Relaxed structures: LaSb

In LaSb, a fraction x of the Sb atoms was replaced by Bi. Every composition used one cell of 8 atoms with 4 of these sites, and the atoms and the lattice relaxed.

La4BiSb3 (Pm-3m), relaxed in PBEsol (VASP):
{"group": "Pm-3m", "cell": {"a": 6.475}, "sites": [["Bi", "1b", 0.5, 0.5, 0.5], ["La", "1a", 0, 0, 0], ["La", "3c", 0, 0.5, 0.5], ["Sb", "3d", 0, 0, 0.5]]}

La2BiSb (P4/mmm), relaxed in PBEsol (VASP):
{"group": "P4/mmm", "cell": {"a": 4.597, "c": 6.501}, "sites": [["Bi", "1b", 0, 0, 0.5], ["La", "1a", 0, 0, 0], ["La", "1d", 0.5, 0.5, 0.5], ["Sb", "1c", 0.5, 0.5, 0]]}

La4Bi3Sb (Pm-3m), relaxed in PBEsol (VASP):
{"group": "Pm-3m", "cell": {"a": 6.527}, "sites": [["Bi", "3c", 0, 0.5, 0.5], ["La", "1b", 0.5, 0.5, 0.5], ["La", "3d", 0, 0, 0.5], ["Sb", "1a", 0, 0, 0]]}

LaBi (Fm-3m), relaxed in PBEsol (VASP):
{"group": "Fm-3m", "cell": {"a": 6.552}, "sites": [["Bi", "4b", 0, 0, 0.5], ["La", "4a", 0, 0, 0]]}
